Monoclinic Al5In3P6As2 from first principles

Al5In3P6As2 was modelled from In4P3As (I212121; itself made from InP by substitution) by replacing 62.5% of the In by Al in an ordered pattern.

Method
We optimised the atoms and lattice with plane-wave PBE in our DFT code, keeping the symmetry. We then ran the hybrid HSEsol (VASP) on the result. For comparison we relaxed it with the machine-learned potential PET-MAD-S 1.6+D3(BJ).

The formation energy's elemental references include orthorhombic P.

Structure
data_Al5In3P6As2
_symmetry_space_group_name_H-M 'C2'
_symmetry_Int_Tables_number 5
_cell_length_a 23.585
_cell_length_b 5.722
_cell_length_c 5.721
_cell_angle_alpha 90
_cell_angle_beta 103.92
_cell_angle_gamma 90
loop_
_atom_site_label
_atom_site_fract_x
_atom_site_fract_y
_atom_site_fract_z
P1 0.0651 0.2619 0.3285
P2 0.3176 0.2544 0.5706
P3 0.3192 0.7465 0.0643
As1 0.4348 0.2364 0.1969
In1 0.2518 0.0002 0.2474
Al1 0.1247 0.0044 0.6188
Al2 0 0.489 0.5
Al3 0.1247 0.497 0.1336
In2 0 0.0094 0

Properties
Property | Method and value
Band gap (eV) | PBE gives 1.60, HSEsol gives 2.17
Formation energy (eV/atom) | PBE gives −0.448, PET-MAD-S 1.6+D3(BJ) gives −0.547
Volume per atom (Å³) | PBE gives 23.42, PET-MAD-S 1.6+D3(BJ) gives 22.59
Mean static permittivity | PBE gives 12.1

In PBE the gap is nearly direct; the valence edge is mainly P p and As p.

Stability
At 0 K, PBE finds no imaginary vibration at the zone centre. Its PBE energy of mixing from In4P3As and Al4P3As in the I212121 structure is +15 meV/atom.

Computing times, on virtual CPUs of a shared Intel Xeon (Granite Rapids) server
Method | k-points | One run
PBE (our DFT code) | 4×4×4 | 2.5 min on 1 CPU
r2SCAN+D3(BJ) (VASP) | 4×4×4 | not given
HSEsol (VASP) | 2×2×2 | not given
PET-MAD-S 1.6+D3(BJ) | n/a | under 1 s on 1 CPU
One run is the wall time to compute the 16-atom cell from scratch, at fixed geometry with those k-points, plus any analysis of its bands, orbitals and charges, which differs between methods.